Relaxed structures: Sc2Cu2Zn3

Films of Sc2Cu2Zn3 with (100) faces were cut to different thicknesses. Each has the bulk's composition, and bare surfaces. Indices refer to the conventional cell of the ordered crystal (C2/m). The in-plane lattice was held at the bulk's, and all atoms relaxed.

Sc2Cu2Zn3 (C2/m), relaxed in r2SCAN+D3(BJ):
{"group": "C2/m", "cell": {"a": 8.958, "b": 4.098, "c": 6.306, "beta": 111.66}, "sites": [["Cu", "4i", 0.1455, 0.5, 0.2052], ["Sc", "4i", 0.1428, 0.5, 0.7713], ["Zn", "2a", 0, 0, 0], ["Zn", "4i", 0.1195, 0, 0.4352]]}

The (100) surface of Sc2Cu2Zn3 (C2/m), 4.2 Å film, relaxed in r2SCAN:
7
Lattice="4.1251 0 0 0 6.3572 0 0 0 15.4235" pbc="T T F"
Cu 0 3.754 6.523
Sc 0 0.321 6.661
Zn 2.063 2.359 6.752
Zn 2.063 4.694 7.712
Zn 2.063 0.672 8.671
Sc 0 2.71 8.762
Cu 0 5.634 8.9

The (100) surface of Sc2Cu2Zn3 (C2/m), 4.2 Å film, relaxed in PBEsol:
7
Lattice="4.0932 0 0 0 6.3303 0 0 0 15.4235" pbc="T T F"
Cu 0 3.747 6.523
Sc 0 0.323 6.675
Zn 2.047 2.346 6.75
Zn 2.047 4.674 7.712
Zn 2.047 0.672 8.673
Sc 0 2.695 8.748
Cu 0 5.601 8.9

The (100) surface of Sc2Cu2Zn3 (C2/m), 4.2 Å film, relaxed in r2SCAN+D3(BJ):
7
Lattice="4.0976 0 0 0 6.3051 0 0 0 15.4235" pbc="T T F"
Cu 0 3.711 6.498
Sc 0 0.299 6.663
Zn 2.049 2.329 6.739
Zn 2.049 4.656 7.712
Zn 2.049 0.677 8.685
Sc 0 2.707 8.76
Cu 0 5.6 8.925

The (100) surface of Sc2Cu2Zn3 (C2/m), 8.3 Å film, relaxed in r2SCAN:
14
Lattice="4.1251 0 0 0 6.3572 0 0 0 19.583" pbc="T T F"
Sc 0 0.551 6.621
Cu 0 3.909 6.661
Zn 2.063 2.559 6.891
Zn 2.063 4.973 7.477
Zn 2.063 0.785 8.721
Cu 0 5.594 8.829
Sc 0 2.827 9.012
Sc 2.063 4.898 10.571
Cu 2.063 2.131 10.754
Zn 0 0.583 10.863
Zn 0 2.752 12.106
Zn 0 5.166 12.692
Cu 2.063 3.815 12.922
Sc 2.063 0.816 12.962

The (100) surface of Sc2Cu2Zn3 (C2/m), 8.3 Å film, relaxed in PBEsol:
14
Lattice="4.0932 0 0 0 6.3303 0 0 0 19.583" pbc="T T F"
Sc 0 0.529 6.646
Cu 0 3.881 6.666
Zn 2.047 2.522 6.898
Zn 2.047 4.924 7.515
Zn 2.047 0.775 8.731
Cu 0 5.556 8.841
Sc 0 2.812 9.01
Sc 2.047 4.88 10.573
Cu 2.047 2.136 10.742
Zn 0 0.586 10.852
Zn 0 2.768 12.068
Zn 0 5.17 12.685
Sc 2.047 0.833 12.937
Cu 2.047 3.811 12.917

The (100) surface of Sc2Cu2Zn3 (C2/m), 8.3 Å film, relaxed in r2SCAN+D3(BJ):
14
Lattice="4.0976 0 0 0 6.3051 0 0 0 19.583" pbc="T T F"
Sc 0 0.523 6.611
Cu 0 3.864 6.645
Zn 2.049 2.511 6.869
Zn 2.049 4.903 7.507
Zn 2.049 0.775 8.72
Cu 0 5.548 8.838
Sc 0 2.803 9.001
Sc 2.049 4.858 10.582
Cu 2.049 2.113 10.745
Zn 0 0.581 10.863
Zn 0 2.758 12.076
Zn 0 5.15 12.714
Cu 2.049 3.798 12.938
Sc 2.049 0.833 12.972

The (100) surface of Sc2Cu2Zn3 (C2/m), 12.5 Å film, relaxed in r2SCAN:
21
Lattice="4.1251 0 0 0 6.3572 0 0 0 23.7425" pbc="T T F"
Sc 0 0.54 6.593
Cu 0 3.932 6.594
Zn 2.063 2.551 6.808
Zn 2.063 4.964 7.484
Zn 2.063 0.811 8.695
Cu 0 5.62 8.838
Sc 0 2.861 8.926
Sc 2.063 5.001 10.626
Cu 2.063 2.224 10.702
Zn 0 0.672 10.874
Zn 0 3.031 11.871
Zn 0 5.39 12.868
Cu 2.063 3.838 13.041
Sc 2.063 1.06 13.117
Sc 0 3.2 14.816
Cu 0 0.441 14.905
Zn 2.063 5.25 15.048
Zn 2.063 1.098 16.258
Zn 2.063 3.511 16.935
Cu 0 2.13 17.148
Sc 0 5.521 17.15

The (100) surface of Sc2Cu2Zn3 (C2/m), 12.5 Å film, relaxed in PBEsol:
21
Lattice="4.0932 0 0 0 6.3303 0 0 0 23.7425" pbc="T T F"
Sc 0 0.507 6.638
Cu 0 3.897 6.622
Zn 2.047 2.51 6.839
Zn 2.047 4.911 7.537
Zn 2.047 0.794 8.723
Sc 0 2.833 8.945
Cu 0 5.574 8.871
Sc 2.047 4.971 10.636
Cu 2.047 2.217 10.708
Zn 0 0.666 10.885
Zn 0 3.018 11.871
Zn 0 5.37 12.858
Cu 2.047 3.819 13.034
Sc 2.047 1.065 13.107
Sc 0 3.203 14.798
Cu 0 0.462 14.871
Zn 2.047 5.242 15.019
Zn 2.047 1.124 16.205
Zn 2.047 3.526 16.904
Cu 0 2.139 17.12
Sc 0 5.529 17.105

The (100) surface of Sc2Cu2Zn3 (C2/m), 12.5 Å film, relaxed in r2SCAN+D3(BJ):
21
Lattice="4.0976 0 0 0 6.3051 0 0 0 23.7425" pbc="T T F"
Sc 0 0.513 6.601
Cu 0 3.882 6.6
Zn 2.049 2.505 6.814
Zn 2.049 4.899 7.52
Zn 2.049 0.797 8.712
Sc 0 2.83 8.936
Cu 0 5.568 8.858
Sc 2.049 4.957 10.635
Cu 2.049 2.202 10.706
Zn 0 0.663 10.882
Zn 0 3.006 11.871
Zn 0 5.349 12.86
Cu 2.049 3.81 13.036
Sc 2.049 1.054 13.107
Sc 0 3.182 14.806
Cu 0 0.444 14.884
Zn 2.049 5.215 15.03
Zn 2.049 1.113 16.223
Zn 2.049 3.507 16.928
Cu 0 2.13 17.142
Sc 0 5.499 17.142
